Computed properties of HfZrSe3Te (P3m1)

The starting structure is that of HfSe2 (P-3m1), with 1/4 of the Se replaced by Te and 1/2 of the Hf replaced by Zr in one ordered arrangement.

How was it computed?
We optimised the atoms and lattice with plane-wave r2SCAN+D3(BJ) in VASP, keeping the symmetry. We then ran LDA (GPAW) on the result. For comparison we relaxed it with rev-vdW-DF2 (Quantum ESPRESSO).

Computing times, on virtual CPUs of a shared Intel Xeon server
Method | k-points | One run
r2SCAN+D3(BJ) (VASP) | 11×11×3 | not given
r2SCAN+D3(BJ) (GPAW) | 11×11×3 | 3.8 min on 4 CPUs
rev-vdW-DF2 (Quantum ESPRESSO) | 11×11×3 | not given
LDA (GPAW) | 11×11×3 | 2.1 min on 2 CPUs
r2SCAN+rVV10 (VASP) | 11×11×3 | not given
One run is the wall time to compute the 6-atom cell from scratch, at fixed geometry with those k-points, plus any analysis of its bands, orbitals and charges, which differs between methods.

The density of states is a broadened average over interpolated bands, and can be 20% or more from the value at the Fermi level itself.

What does the calculation predict?
Method | Formation energy (eV/atom) | Volume per atom (Å³) | Density of states at E_F (states/eV per atom)
r2SCAN+D3(BJ) | −1.422 | 26.64 | 0.13
rev-vdW-DF2 | −1.227 | 26.29 | 0.20
LDA | n/a | n/a | 0.20

It has no band gap in r2SCAN+D3(BJ), and the states at the Fermi level are mainly Zr d and Hf d.

Where are the atoms?
data_HfZrSe3Te
_symmetry_space_group_name_H-M 'P3m1'
_symmetry_Int_Tables_number 156
_cell_length_a 3.815
_cell_length_b 3.815
_cell_length_c 12.68
_cell_angle_alpha 90
_cell_angle_beta 90
_cell_angle_gamma 120
loop_
_atom_site_label
_atom_site_fract_x
_atom_site_fract_y
_atom_site_fract_z
Se1 0.6667 0.3333 0.369
Se2 0.3333 0.6667 0.1277
Se3 0.6667 0.3333 0.8822
Zr1 0 0 0.005
Te1 0.3333 0.6667 0.6309
Hf1 0 0 0.4853